Crystal record: InAuS3 (C2/c)

The starting structure is that of Au2O3 (Fdd2), with O replaced by S and half of the Au replaced by In in one ordered arrangement.

Method
PBE: plane-wave DFT (our DFT code), gave the structure
HSE06@PBE: hybrid DFT (GPAW), at the PBE geometry
PET-OMAD-S: machine-learned potential, relaxed for itself
r2SCAN: meta-GGA DFT (our DFT code), at the PBE geometry

Computing times, on virtual CPUs of a shared Intel Xeon (Granite Rapids) server
Method | k-points | One run
PBE (our DFT code) | 6×6×4 | 2.5 min on 1 CPU
r2SCAN (our DFT code) | 6×6×4 | 2.2 min on 1 CPU
HSE06@PBE (GPAW) | 3×3×2 | not given
PET-OMAD-S | n/a | under 1 s on 1 CPU
One run is the wall time to compute the 10-atom cell from scratch, at fixed geometry with those k-points, plus any analysis of its bands, orbitals and charges, which differs between methods.

A machine-learned potential finds that this structure, once disturbed, distorts and gains at least 18 meV per atom. The HSE06@PBE k-mesh misses a band edge, which was reached by a step of 0.20 eV along the PBE bands. The formation energy's elemental references include the S8 molecule. In PBE, the conduction edge lies off the points of symmetry and was only roughly located, which at times puts the electron mass 10% or more off.

Properties
Band gap (eV): PBE gives 0.53, HSE06@PBE gives 1.30, r2SCAN gives 0.66
Formation energy (eV/atom): PBE gives −0.220, PET-OMAD-S gives −0.255
Volume per atom (Å³): PBE gives 23.05, PET-OMAD-S gives 21.32
Harmonic-mean electron mass (m_e): PBE gives 0.643, r2SCAN gives 0.602
Harmonic-mean hole mass (m_e): PBE gives 1.92, r2SCAN gives 1.71
Highest TO phonon at Γ (cm⁻¹): PBE gives 322, PET-OMAD-S gives 339

In PBE the gap is indirect; the valence edge is mainly S p; the conduction edge is mainly S p and Au d.

Stability
At 0 K, PBE finds it unstable against strain.

Structure
Monoclinic, C2/c (No. 15), with a = 5.443 Å, b = 12.117 Å, c = 7.412 Å, β = 109.4°
S 8f (0.190, 0.1160, 0.571), 4e (0, 0.6241, 1/4)
In 4e (0, 0.2191, 1/4)
Au 4b (0, 1/2, 0)

In has 6 S at 2.58 to 2.95 Å; Au has 4 S at 2.39 Å.